Relaxed structures: La3AlO6

In La3AlO6, one O atom in 24 (site 3 of 4) was replaced by H, S or Br. All runs used one cell of 40 atoms, in which the atoms and the lattice relaxed.

La3AlO6 (Cmc21), relaxed in HSE06:
{"group": "Cmc2_1", "cell": {"a": 9.356, "b": 11.769, "c": 5.619}, "sites": [["Al", "4a", 0, 0.3067, 0.077], ["La", "4a", 0, 0.1055, 0.4985], ["La", "8b", 0.1933, 0.3923, 0.5353], ["O", "4a", 0, 0.2883, 0.7637], ["O", "4a", 0, 0.4479, 0.1912], ["O", "8b", 0.1469, 0.2412, 0.2265], ["O", "8b", 0.1591, 0.0108, 0.7706]]}

La3AlO6 (Cmc21), relaxed in PBEsol:
{"group": "Cmc2_1", "cell": {"a": 9.295, "b": 11.691, "c": 5.6}, "sites": [["Al", "4a", 0, 0.3073, 0.076], ["La", "4a", 0, 0.1061, 0.4992], ["La", "8b", 0.1928, 0.3925, 0.5354], ["O", "4a", 0, 0.2873, 0.761], ["O", "4a", 0, 0.4504, 0.1901], ["O", "8b", 0.1482, 0.2414, 0.2283], ["O", "8b", 0.1588, 0.0105, 0.7707]]}

La3AlO6 (Cmc21), relaxed in r2SCAN+D3(BJ)-ATM:
{"group": "Cmc2_1", "cell": {"a": 9.341, "b": 11.749, "c": 5.629}, "sites": [["Al", "4a", 0, 0.3072, 0.0762], ["La", "4a", 0, 0.1064, 0.5005], ["La", "8b", 0.1928, 0.3925, 0.5359], ["O", "4a", 0, 0.2871, 0.7643], ["O", "4a", 0, 0.4493, 0.1866], ["O", "8b", 0.1473, 0.2421, 0.2262], ["O", "8b", 0.159, 0.0107, 0.7717]]}

H substituting for O (site 3 of 4) in La3AlO6 (Cmc21), 1 in 24, spin-polarized, relaxed in HSE06:
40
Lattice="9.3728 0.0369 -0.0171 -4.6994 -5.9192 -5.6512 -4.6527 5.831 -5.5977" pbc="T T T"
O -4.753 -0.666 -10.223
O -7.86 -0.099 -9.753
O -1.471 -0.195 -9.719
La 0.003 1.186 -8.414
La -6.495 -1.316 -8.257
La -2.863 -1.338 -8.176
Al -4.7 2.204 -8
O -4.714 0.539 -7.363
O -1.353 -2.926 -7.233
O 1.383 -2.843 -7.187
O -3.305 2.956 -7.185
O 3.313 3.037 -7.177
O -4.782 -2.59 -6.997
O -1.425 0.135 -6.934
O 1.507 0.091 -6.918
O 0.028 3.368 -6.946
La -0.038 -1.273 -5.633
La -4.625 4.588 -5.59
La -1.699 -4.739 -5.534
La 1.895 -4.568 -5.441
La -2.898 1.15 -5.438
La 2.854 1.257 -5.424
Al 4.762 -2.155 -5.292
Al -0.013 3.578 -5.181
O 4.579 -0.579 -4.479
O 3.461 -3.062 -4.406
O -1.392 2.805 -4.358
H -3.355 -3.045 -4.313
O 1.364 2.819 -4.331
O -0.03 -3.419 -4.171
O 4.726 2.488 -4.161
O 1.47 -0.166 -4.124
O -1.474 -0.13 -4.048
La 0.01 1.235 -2.833
La 2.855 -1.325 -2.668
La 6.485 -1.172 -2.561
Al 4.747 2.278 -2.403
O 4.78 0.625 -1.724
O 1.538 0.094 -1.305
O 7.896 0.156 -1.274

H substituting for O (site 3 of 4) in La3AlO6 (Cmc21), 1 in 24, spin-polarized, relaxed in PBEsol:
40
Lattice="9.3037 0.0361 -0.0272 -4.6582 -5.8703 -5.623 -4.6127 5.7963 -5.5833" pbc="T T T"
O -4.676 -0.612 -10.185
O -1.451 -0.185 -9.694
O -7.8 -0.076 -9.711
La 0 1.192 -8.38
La -6.435 -1.291 -8.227
La -2.84 -1.31 -8.168
Al -4.647 2.189 -7.976
O -4.655 0.513 -7.336
O -1.352 -2.89 -7.2
O 1.394 -2.827 -7.156
O -3.25 2.947 -7.151
O 3.295 3.019 -7.148
O -4.72 -2.563 -6.971
O -1.421 0.12 -6.906
O 1.499 0.091 -6.899
O 0.042 3.336 -6.94
La -0.016 -1.267 -5.612
La -4.588 4.558 -5.577
La -1.706 -4.666 -5.502
La 1.852 -4.561 -5.428
La -2.862 1.17 -5.415
La 2.851 1.252 -5.41
Al 4.705 -2.158 -5.266
Al 0.005 3.573 -5.176
O 4.576 -0.556 -4.482
O 3.398 -3.04 -4.377
H -3.333 -3.023 -4.308
O -1.384 2.809 -4.338
O 1.378 2.807 -4.312
O -0.035 -3.376 -4.162
O 4.695 2.485 -4.171
O 1.475 -0.15 -4.109
O -1.446 -0.113 -4.047
La 0.018 1.237 -2.82
La 2.857 -1.295 -2.649
La 6.448 -1.181 -2.592
Al 4.706 2.254 -2.409
O 4.72 0.588 -1.733
O 1.516 0.097 -1.299
O 7.837 0.151 -1.29

H substituting for O (site 3 of 4) in La3AlO6 (Cmc21), 1 in 24, spin-polarized, relaxed in r2SCAN:
40
Lattice="9.3814 0.0333 -0.0245 -4.697 -5.9195 -5.6634 -4.6549 5.8419 -5.6172" pbc="T T T"
O -4.723 -0.643 -10.27
O -7.861 -0.085 -9.774
O -1.464 -0.192 -9.748
La 0.005 1.199 -8.432
La -6.493 -1.31 -8.279
La -2.862 -1.329 -8.207
Al -4.694 2.21 -8.027
O -4.705 0.538 -7.4
O -1.35 -2.927 -7.262
O 1.393 -2.858 -7.214
O -3.298 2.963 -7.21
O 3.324 3.034 -7.207
O -4.777 -2.589 -7.005
O 0.038 3.366 -6.968
O -1.423 0.136 -6.949
O 1.515 0.089 -6.938
La -0.025 -1.278 -5.645
La -4.628 4.592 -5.602
La -1.708 -4.72 -5.543
La 1.883 -4.589 -5.456
La -2.892 1.165 -5.452
La 2.866 1.261 -5.442
Al 4.754 -2.171 -5.305
Al -0.002 3.594 -5.206
O 4.6 -0.58 -4.516
O 3.452 -3.062 -4.417
O -1.39 2.832 -4.381
H -3.367 -3.038 -4.348
O 1.371 2.83 -4.349
O -0.032 -3.409 -4.176
O 4.734 2.496 -4.177
O 1.481 -0.159 -4.131
O -1.464 -0.12 -4.061
La 0.013 1.245 -2.834
La 2.871 -1.315 -2.669
La 6.497 -1.184 -2.589
Al 4.747 2.273 -2.42
O 4.765 0.611 -1.756
O 1.533 0.098 -1.303
O 7.901 0.149 -1.283

H substituting for O (site 3 of 4) in La3AlO6 (Cmc21), 1 in 24, spin-polarized, relaxed in r2SCAN+D3(BJ)-ATM:
40
Lattice="9.3542 0.03 -0.0267 -4.6799 -5.8999 -5.6524 -4.6421 5.8283 -5.6088" pbc="T T T"
O -4.697 -0.631 -10.255
O -7.833 -0.078 -9.757
O -1.454 -0.19 -9.731
La 0.01 1.202 -8.417
La -6.47 -1.304 -8.265
La -2.854 -1.32 -8.194
Al -4.68 2.206 -8.015
O -4.688 0.535 -7.388
O -1.347 -2.919 -7.249
O 1.394 -2.853 -7.201
O -3.286 2.957 -7.197
O 3.31 3.021 -7.199
O -4.761 -2.584 -6.991
O 0.042 3.354 -6.958
O -1.415 0.141 -6.938
O 1.513 0.087 -6.928
La -0.024 -1.275 -5.636
La -4.614 4.578 -5.592
La -1.702 -4.701 -5.532
La 1.876 -4.578 -5.443
La -2.886 1.162 -5.445
La 2.86 1.258 -5.434
Al 4.744 -2.164 -5.299
Al 0 3.587 -5.2
O 4.586 -0.574 -4.511
O 3.443 -3.052 -4.408
O -1.392 2.832 -4.379
H -3.351 -3.025 -4.347
O 1.369 2.823 -4.342
O -0.03 -3.395 -4.169
O 4.719 2.492 -4.172
O 1.477 -0.158 -4.125
O -1.459 -0.119 -4.054
La 0.013 1.244 -2.828
La 2.867 -1.308 -2.664
La 6.477 -1.182 -2.586
Al 4.732 2.262 -2.419
O 4.745 0.6 -1.759
O 1.526 0.1 -1.302
O 7.877 0.144 -1.28

S substituting for O (site 3 of 4) in La3AlO6 (Cmc21), 1 in 24, relaxed in HSE06:
40
Lattice="9.427 -0.0849 0.0662 -4.6999 -5.9623 -5.7715 -4.8068 5.9107 -5.629" pbc="T T T"
O -4.696 -0.716 -10.374
O -7.967 -0.185 -9.879
O -1.526 -0.244 -9.759
La -0.054 1.086 -8.457
La -2.895 -1.444 -8.32
La -6.628 -1.303 -8.332
Al -4.842 2.256 -8.061
O -4.985 0.595 -7.465
O -1.39 -3.017 -7.364
O 1.344 -2.969 -7.199
O -3.424 2.952 -7.2
O -4.855 -2.486 -7.131
O 3.279 3.048 -7.114
O -1.631 0.008 -6.94
O 1.355 -0.004 -6.937
O -0.121 3.334 -6.942
La -1.589 -5.02 -5.694
La -0.191 -1.379 -5.591
La 2.796 1.147 -5.478
La 4.656 4.561 -5.547
La 1.913 -4.665 -5.43
La -2.942 1.271 -5.445
Al 4.566 -2.243 -5.333
Al -0.071 3.555 -5.174
O 4.406 -0.62 -4.663
S -2.928 -2.873 -4.576
O 3.397 -3.181 -4.382
O -1.461 2.85 -4.331
O 1.312 2.777 -4.348
O 0.141 -3.498 -4.195
O 1.377 -0.254 -4.127
O 4.715 2.429 -4.134
O -1.565 -0.043 -4.038
La -0.006 1.215 -2.832
La 2.815 -1.427 -2.723
Al 4.729 2.235 -2.372
La 6.513 -1.205 -2.334
O 4.767 0.547 -1.771
O 1.551 0.011 -1.325
O 7.985 0.11 -1.142

S substituting for O (site 3 of 4) in La3AlO6 (Cmc21), 1 in 24, relaxed in PBEsol:
40
Lattice="9.3566 -0.0956 0.0572 -4.6523 -5.9192 -5.7414 -4.7727 5.8781 -5.5984" pbc="T T T"
O -4.646 -0.692 -10.307
O -7.905 -0.164 -9.828
O -1.502 -0.239 -9.717
La -0.045 1.091 -8.419
La -2.874 -1.425 -8.281
La -6.563 -1.282 -8.29
Al -4.808 2.241 -8.025
O -4.94 0.57 -7.422
O -1.385 -2.995 -7.319
O 1.352 -2.949 -7.153
O -4.808 -2.482 -7.106
O -3.393 2.94 -7.149
O 3.234 3.02 -7.084
O -1.607 0.012 -6.912
O 1.35 -0.014 -6.906
O -0.127 3.299 -6.925
La -1.564 -4.987 -5.669
La -0.184 -1.377 -5.568
La 2.78 1.139 -5.452
La 4.613 4.521 -5.526
La 1.905 -4.642 -5.413
La -2.921 1.26 -5.42
Al 4.552 -2.232 -5.312
Al -0.071 3.532 -5.154
S -2.868 -2.849 -4.551
O 4.399 -0.603 -4.624
O 3.381 -3.17 -4.347
O -1.464 2.829 -4.294
O 1.321 2.761 -4.323
O 0.151 -3.473 -4.192
O 1.373 -0.249 -4.114
O 4.675 2.413 -4.138
O -1.544 -0.046 -4.023
La -0.001 1.216 -2.815
La 2.803 -1.42 -2.71
Al 4.69 2.216 -2.372
La 6.456 -1.202 -2.341
O 4.725 0.521 -1.769
O 1.53 0.007 -1.322
O 7.929 0.099 -1.151

S substituting for O (site 3 of 4) in La3AlO6 (Cmc21), 1 in 24, relaxed in r2SCAN:
40
Lattice="9.4408 -0.097 0.0613 -4.6961 -5.9643 -5.7781 -4.8182 5.9301 -5.6412" pbc="T T T"
O -4.69 -0.708 -10.397
O -7.977 -0.17 -9.892
O -1.523 -0.237 -9.777
La -0.051 1.103 -8.469
La -2.902 -1.432 -8.334
La -6.63 -1.291 -8.346
Al -4.843 2.265 -8.079
O -4.977 0.598 -7.489
O -1.392 -3.023 -7.382
O 1.347 -2.976 -7.214
O -3.429 2.962 -7.21
O -4.867 -2.489 -7.138
O 3.282 3.042 -7.146
O -1.625 0.015 -6.951
O -0.126 3.335 -6.956
O 1.359 -0.002 -6.949
La -1.58 -5.025 -5.699
La -0.185 -1.384 -5.599
La 4.656 4.56 -5.559
La 2.803 1.153 -5.488
La -2.946 1.274 -5.455
La 1.922 -4.675 -5.442
Al 4.579 -2.25 -5.345
Al -0.073 3.562 -5.189
O 4.431 -0.622 -4.676
S -2.919 -2.866 -4.594
O 3.41 -3.184 -4.387
O 1.317 2.79 -4.366
O -1.466 2.864 -4.338
O 0.15 -3.5 -4.199
O 1.386 -0.253 -4.134
O 4.72 2.432 -4.146
O -1.56 -0.039 -4.043
La -0.002 1.228 -2.829
La 2.826 -1.429 -2.725
Al 4.727 2.234 -2.385
La 6.521 -1.213 -2.347
O 4.766 0.541 -1.792
O 1.549 0.01 -1.325
O 7.998 0.102 -1.146

S substituting for O (site 3 of 4) in La3AlO6 (Cmc21), 1 in 24, relaxed in r2SCAN+D3(BJ)-ATM:
40
Lattice="9.4114 -0.1035 0.056 -4.6741 -5.9439 -5.7624 -4.8043 5.9187 -5.6279" pbc="T T T"
O -4.662 -0.697 -10.37
O -7.947 -0.158 -9.868
O -1.512 -0.232 -9.756
La -0.045 1.106 -8.449
La -2.894 -1.417 -8.316
La -6.606 -1.283 -8.326
Al -4.826 2.261 -8.06
O -4.947 0.593 -7.467
O -1.389 -3.017 -7.368
O 1.343 -2.967 -7.195
O -3.419 2.962 -7.191
O -4.85 -2.485 -7.119
O 3.268 3.027 -7.136
O -1.614 0.02 -6.937
O 1.361 -0.002 -6.933
O -0.125 3.322 -6.945
La -1.566 -5.008 -5.681
La -0.181 -1.381 -5.588
La 2.798 1.15 -5.475
La 4.638 4.544 -5.549
La 1.922 -4.665 -5.433
La -2.939 1.269 -5.444
Al 4.572 -2.245 -5.335
Al -0.072 3.554 -5.181
O 4.435 -0.618 -4.664
S -2.902 -2.856 -4.587
O 3.404 -3.174 -4.375
O 1.317 2.784 -4.36
O -1.462 2.861 -4.326
O 0.151 -3.495 -4.193
O 1.387 -0.252 -4.127
O 4.7 2.424 -4.143
O -1.548 -0.035 -4.034
La 0.004 1.228 -2.818
La 2.824 -1.422 -2.716
La 6.5 -1.211 -2.354
Al 4.706 2.223 -2.384
O 4.747 0.53 -1.793
O 1.541 0.011 -1.32
O 7.974 0.096 -1.151

Br substituting for O (site 3 of 4) in La3AlO6 (Cmc21), 1 in 24, spin-polarized, relaxed in HSE06:
40
Lattice="9.4613 -0.0805 0.0493 -4.7093 -5.9882 -5.7878 -4.8109 5.8991 -5.6104" pbc="T T T"
O -4.701 -0.782 -10.378
O -7.997 -0.176 -9.874
O -1.53 -0.272 -9.782
La -0.101 1.054 -8.455
La -2.889 -1.511 -8.339
La -6.653 -1.324 -8.298
Al -4.841 2.228 -8.053
O -1.388 -3.081 -7.36
O -4.97 0.57 -7.439
O 1.339 -2.977 -7.24
O -4.789 -2.544 -7.179
O -3.421 2.917 -7.193
O 3.301 3.031 -7.159
O 1.305 0.058 -6.962
O -1.626 -0.041 -6.947
O -0.111 3.336 -6.942
La -1.527 -5.124 -5.713
La -0.09 -1.377 -5.624
La 1.951 -4.653 -5.46
Al 4.22 -2.013 -5.511
La 2.838 1.079 -5.503
La 4.68 4.55 -5.536
La -2.943 1.215 -5.423
Al -0.055 3.512 -5.165
Br -2.966 -2.868 -4.701
O 4.649 -0.594 -4.52
O 3.445 -3.171 -4.382
O 1.338 2.745 -4.356
O -1.441 2.791 -4.329
O 0.129 -3.541 -4.215
O 1.414 -0.261 -4.11
O 4.74 2.433 -4.136
O -1.537 -0.116 -4.039
La 0.014 1.199 -2.841
La 2.826 -1.464 -2.693
Al 4.741 2.234 -2.378
La 6.528 -1.166 -2.342
O 4.831 0.561 -1.729
O 1.578 -0.023 -1.306
O 8.003 0.126 -1.157

Br substituting for O (site 3 of 4) in La3AlO6 (Cmc21), 1 in 24, spin-polarized, relaxed in PBEsol:
40
Lattice="9.3934 -0.104 0.036 -4.6522 -5.9241 -5.7544 -4.7835 5.8684 -5.5864" pbc="T T T"
O -4.605 -0.73 -10.329
O -7.918 -0.136 -9.826
O -1.492 -0.253 -9.741
La -0.073 1.07 -8.417
La -2.874 -1.453 -8.3
La -6.595 -1.303 -8.262
Al -4.806 2.215 -8.022
O -4.9 0.539 -7.405
O -1.383 -3.038 -7.319
O 1.348 -2.971 -7.2
O -4.751 -2.534 -7.151
O -3.398 2.923 -7.146
O 3.25 2.985 -7.143
O -1.592 -0.019 -6.917
O 1.32 0.033 -6.935
O -0.109 3.292 -6.932
La -1.489 -5.068 -5.676
La -0.084 -1.37 -5.603
Al 4.212 -2.006 -5.488
La 2.827 1.078 -5.474
La 4.633 4.503 -5.527
La 1.957 -4.622 -5.433
La -2.915 1.222 -5.405
Al -0.043 3.492 -5.152
Br -2.924 -2.817 -4.701
O 4.634 -0.572 -4.498
O 3.441 -3.159 -4.334
O 1.35 2.722 -4.332
O -1.441 2.794 -4.297
O 0.13 -3.516 -4.213
O 4.696 2.411 -4.15
O 1.416 -0.253 -4.096
O -1.513 -0.105 -4.024
La 0.026 1.202 -2.817
La 2.825 -1.438 -2.678
La 6.475 -1.169 -2.359
Al 4.682 2.196 -2.388
O 4.745 0.506 -1.752
O 1.553 -0.017 -1.301
O 7.943 0.102 -1.165

Br substituting for O (site 3 of 4) in La3AlO6 (Cmc21), 1 in 24, spin-polarized, relaxed in r2SCAN:
40
Lattice="9.4754 -0.1012 0.0439 -4.6998 -5.9741 -5.7966 -4.8275 5.9159 -5.6292" pbc="T T T"
O -4.659 -0.755 -10.425
O -7.996 -0.149 -9.894
O -1.519 -0.255 -9.802
La -0.09 1.078 -8.467
La -2.901 -1.476 -8.356
La -6.663 -1.317 -8.317
Al -4.843 2.24 -8.079
O -4.952 0.571 -7.477
O -1.393 -3.073 -7.386
O 1.339 -2.999 -7.261
O -4.8 -2.546 -7.188
O -3.43 2.937 -7.212
O 3.3 3.016 -7.198
O -1.62 -0.023 -6.958
O 1.312 0.05 -6.978
O -0.111 3.323 -6.963
La -1.507 -5.118 -5.713
La -0.09 -1.378 -5.633
La 4.675 4.542 -5.553
La 1.966 -4.657 -5.465
Al 4.235 -2.022 -5.526
La 2.847 1.085 -5.517
La -2.945 1.233 -5.439
Al -0.047 3.519 -5.188
Br -2.96 -2.849 -4.728
O 4.664 -0.593 -4.55
O 3.462 -3.169 -4.384
O 1.344 2.749 -4.377
O -1.443 2.821 -4.342
O 0.136 -3.537 -4.223
O 4.738 2.429 -4.155
O 1.426 -0.259 -4.118
O -1.532 -0.102 -4.043
La 0.025 1.213 -2.833
La 2.847 -1.449 -2.693
La 6.537 -1.177 -2.356
Al 4.722 2.215 -2.397
O 4.789 0.529 -1.773
O 1.572 -0.018 -1.303
O 8.012 0.11 -1.16

Br substituting for O (site 3 of 4) in La3AlO6 (Cmc21), 1 in 24, spin-polarized, relaxed in r2SCAN+D3(BJ)-ATM:
40
Lattice="9.4486 -0.1072 0.0412 -4.6809 -5.9502 -5.7838 -4.8162 5.9012 -5.6194" pbc="T T T"
O -4.629 -0.742 -10.409
O -7.969 -0.138 -9.874
O -1.509 -0.25 -9.783
La -0.084 1.083 -8.451
La -2.898 -1.456 -8.338
La -6.643 -1.31 -8.302
Al -4.827 2.234 -8.066
O -4.922 0.561 -7.47
O -1.393 -3.061 -7.371
O 1.336 -2.996 -7.245
O -4.787 -2.541 -7.171
O -3.421 2.935 -7.195
O 3.284 2.995 -7.191
O 1.314 0.047 -6.966
O -0.11 3.307 -6.952
O -1.612 -0.017 -6.944
La -1.498 -5.096 -5.698
La -0.088 -1.375 -5.622
La 1.964 -4.644 -5.454
Al 4.224 -2.014 -5.517
La 2.842 1.082 -5.507
La 4.657 4.523 -5.545
La -2.936 1.233 -5.429
Al -0.043 3.509 -5.181
Br -2.949 -2.832 -4.724
O 4.658 -0.587 -4.543
O 3.455 -3.157 -4.371
O 1.346 2.741 -4.371
O -1.441 2.822 -4.333
O 0.136 -3.525 -4.216
O 1.426 -0.258 -4.11
O 4.722 2.422 -4.15
O -1.523 -0.098 -4.035
La 0.03 1.213 -2.823
La 2.845 -1.44 -2.685
La 6.517 -1.177 -2.357
Al 4.701 2.203 -2.396
O 4.762 0.515 -1.779
O 1.563 -0.015 -1.299
O 7.989 0.103 -1.16
